Crystal record: Fe2Pt3Pd2 (C2/m)

Fe2Pt3Pd2 was modelled from Fe2Pt3Ni2 (C2/m; itself made from Ni by substitution) by replacing Ni by Pd.

Method
We optimised the atoms and lattice with plane-wave PBEsol, keeping the symmetry. For comparison we relaxed it with the hybrid HSE06, the machine-learned potential MACE-MPA-0 and r2SCAN.

Computing times, on virtual CPUs of a shared AMD EPYC server
Method | k-points | One run
PBEsol | 15×15×5 | 3.2 min on 2 CPUs
r2SCAN | 15×15×5 | 2.7 min on 2 CPUs
HSE06 | 12×12×4 | 77 s on 16 CPUs
MACE-MPA-0 | n/a | under 1 s on 1 CPU
PBEsol+DMFT (w2dynamics) | 14×14×4 | not given
One run is the wall time to compute the 7-atom cell from scratch, at fixed geometry with those k-points, plus any analysis of its bands, orbitals and charges, which differs between methods. DMFT's k-points and times are for primitive cells, which can have fewer atoms, and one run covers its bands and all the iterations of its loop.

HSE06 tends to make a metal's bands too wide and its moments too large, so a GGA is often nearer to measurement. The density of states is a broadened average over interpolated bands, and can be 20% or more from the value at the Fermi level itself. Bulk Fe2Pt3Pd2 was computed with parallel spins. At its relaxed geometry under PBEsol, the lower of two antiparallel starts ends within 15 meV per magnetic atom, so the true order is left open.

Structure
Monoclinic, C2/m (No. 12), with a = 8.964 Å, b = 2.719 Å, c = 8.112 Å, β = 95.5°
Fe 4i (0.286, 0, 0.639)
Pd 4i (0.426, 0, 0.221)
Pt 4i (0.144, 0, 0.079), 2c (0, 0, 1/2)

Properties
Property | PBEsol | HSE06 | MACE-MPA-0 | r2SCAN
Formation energy (eV/atom) | −0.089 | −0.312 | −0.120 | −0.172
Spin moment per atom (μB) | 1.04 | 1.19 | n/a | 1.16
Volume per atom (Å³) | 14.06 | 14.67 | 14.74 | 14.48
Bulk modulus (GPa) | n/a | n/a | 207 | n/a
Density of states at E_F (states/eV per atom) | 1.02 | 0.53 | n/a | 0.84

It has no band gap in PBEsol, and the states at the Fermi level are mainly Pt d, Fe d and Pd d. It has none in HSE06 either. Dynamical mean-field theory (PBEsol+DMFT in w2dynamics; U = 6.6 eV and J = 0.82 eV on Fe d; U = 5.1 eV and J = 0.7 eV on Pd d) describes the paramagnet at 600 K. Such results depend on U and J. The paramagnet is a bad metal, in which d electrons of Fe scatter too strongly to form quasiparticles, so it has no mass enhancement. It has unscreened d moments of up to 2.7 μB.

Stability
At 0 K, MACE-MPA-0 finds no imaginary vibration in a supercell of 56 atoms.